Relaxed structures: GeS

One point defect at a time was put into a sheet of GeS: S vacancy; Ge vacancy. The perfect cell has 32 atoms. Its lattice was held, and the atoms relaxed.

A sheet of GeS, relaxed in HSE06:
32
Lattice="13.7973 0 0 -6.8987 11.9488 0 0 0 14.3404" pbc="T T F"
Ge 0 0 6.501
Ge 3.449 0 6.501
Ge 6.899 0 6.501
Ge 10.348 0 6.501
Ge -1.725 2.987 6.501
Ge 1.725 2.987 6.501
Ge 5.174 2.987 6.501
Ge 8.623 2.987 6.501
Ge -3.449 5.974 6.501
Ge 0 5.974 6.501
Ge 3.449 5.974 6.501
Ge 6.899 5.974 6.501
Ge -5.174 8.962 6.501
Ge -1.725 8.962 6.501
Ge 1.725 8.962 6.501
Ge 5.174 8.962 6.501
S 0 1.991 7.839
S 3.449 1.991 7.839
S 6.899 1.991 7.839
S 10.348 1.991 7.839
S -1.725 4.979 7.839
S 1.725 4.979 7.839
S 5.174 4.979 7.839
S 8.623 4.979 7.839
S -3.449 7.966 7.839
S 0 7.966 7.839
S 3.449 7.966 7.839
S 6.899 7.966 7.839
S -5.174 10.953 7.839
S -1.725 10.953 7.839
S 1.725 10.953 7.839
S 5.174 10.953 7.839

A neutral S vacancy in a sheet of GeS, 32-atom cell, relaxed in HSE06:
31
Lattice="13.7973 0 0 -6.8987 11.9488 0 0 0 14.3404" pbc="T T F"
Ge 3.449 0 6.481
Ge 10.348 0 6.481
Ge 5.137 2.997 6.495
Ge 8.66 2.997 6.495
Ge 3.44 5.937 6.495
Ge 10.358 5.937 6.495
Ge 0 5.974 6.481
Ge 6.899 5.974 6.521
Ge -1.717 8.966 6.495
Ge 1.717 8.966 6.495
Ge 5.201 8.989 6.495
Ge 8.596 8.989 6.495
Ge 0 11.94 6.495
Ge 0 0.283 6.599
Ge -1.479 2.846 6.599
Ge 1.479 2.846 6.599
S 3.377 1.983 7.813
S 6.899 1.993 7.813
S 10.42 1.983 7.813
S -1.682 4.92 7.813
S 1.682 4.92 7.813
S -3.451 7.965 7.813
S 0 7.961 7.837
S 3.451 7.965 7.813
S -5.203 11.019 7.813
S -1.729 10.956 7.837
S 1.729 10.956 7.837
S 5.203 11.019 7.813
S 5.164 4.973 7.851
S 8.633 4.973 7.851
S 6.899 7.977 7.851

A neutral Ge vacancy in a sheet of GeS, 32-atom cell, relaxed in HSE06:
31
Lattice="13.7973 0 0 -6.8987 11.9488 0 0 0 14.3404" pbc="T T F"
Ge -5.085 8.997 6.129
Ge 5.058 8.837 6.168
Ge 3.486 0.048 6.387
Ge -3.387 5.947 6.394
Ge 6.842 5.917 6.354
Ge 5.024 3.003 6.525
Ge 3.394 5.948 6.521
Ge -1.688 8.985 6.48
Ge 6.79 0.033 6.577
Ge 8.577 2.946 6.579
Ge 0.046 5.923 6.566
Ge 1.706 8.945 6.561
Ge -1.515 2.846 6.79
Ge 1.545 2.897 6.763
S 5.288 11.137 7.041
S -5.2 10.954 7.325
S 6.891 8.04 7.472
S 8.605 5.009 7.744
S -3.472 7.957 7.659
Ge 3.467 11.914 7.7
S 5.162 5.023 7.826
S 3.506 8.019 7.79
S 3.414 1.943 7.9
S 6.801 2.029 7.876
S -1.756 5.029 7.861
S 0.003 7.961 7.866
S -1.723 10.928 7.884
S 1.769 5.041 7.952
S 1.611 10.88 8.12
S 10.299 2.076 8.2
S 0.02 2.155 8.296

A neutral Ge vacancy in a sheet of GeS, 32-atom cell, relaxed in PBEsol:
31
Lattice="13.6504 0 0 -6.8252 11.8216 0 0 0 14.3404" pbc="T T F"
Ge 5.001 8.71 6.136
Ge -4.99 8.848 6.121
Ge 3.514 0.051 6.437
Ge 6.761 5.838 6.36
Ge -3.337 5.907 6.445
Ge 6.628 0.016 6.538
Ge 8.474 2.928 6.512
Ge 4.959 2.997 6.53
Ge 1.671 8.797 6.541
Ge 0.034 5.855 6.628
Ge 3.358 5.898 6.563
Ge -1.687 8.897 6.566
Ge -1.502 2.871 6.732
Ge 1.545 2.887 6.743
S 5.326 11.028 6.925
S -5.205 10.868 7.227
S 6.832 7.963 7.472
Ge 3.458 11.778 7.549
S 8.515 4.946 7.761
S -3.462 7.882 7.765
S 3.485 7.963 7.827
S 3.376 1.927 7.939
S 6.732 2.004 7.852
S -1.751 4.967 7.945
S 5.116 4.982 7.882
S 0.002 7.875 7.944
S 1.753 4.976 8.019
S -1.715 10.807 8.002
S 1.582 10.767 8.017
S 10.199 2.073 8.099
S 0.004 2.066 8.226

A neutral Ge vacancy in a sheet of GeS, 32-atom cell, relaxed in r2SCAN:
31
Lattice="13.8249 0 0 -6.9124 11.9727 0 0 0 14.3404" pbc="T T F"
Ge 5.096 8.855 6.185
Ge -5.121 9.033 6.175
Ge 3.435 0.042 6.386
Ge 6.869 5.934 6.374
Ge -3.403 5.958 6.406
Ge 5.046 2.996 6.527
Ge 3.401 5.956 6.502
Ge -1.697 8.996 6.453
Ge 1.712 8.969 6.542
Ge 6.827 0.047 6.568
Ge 8.593 2.961 6.592
Ge 0.037 5.938 6.552
Ge 1.551 2.899 6.742
Ge -1.521 2.858 6.776
S 5.321 11.156 7.056
S -5.221 10.968 7.409
S 6.902 8.047 7.522
S -3.473 7.977 7.664
Ge 3.484 11.935 7.68
S 5.166 5.026 7.818
S 8.624 5.019 7.773
S 0.004 7.982 7.846
S 3.51 8.032 7.773
S -1.727 10.956 7.839
S 3.418 1.947 7.897
S 6.821 2.03 7.893
S -1.758 5.041 7.863
S 1.768 5.051 7.931
S 1.617 10.905 8.103
S 10.329 2.077 8.188
S 0.02 2.15 8.27
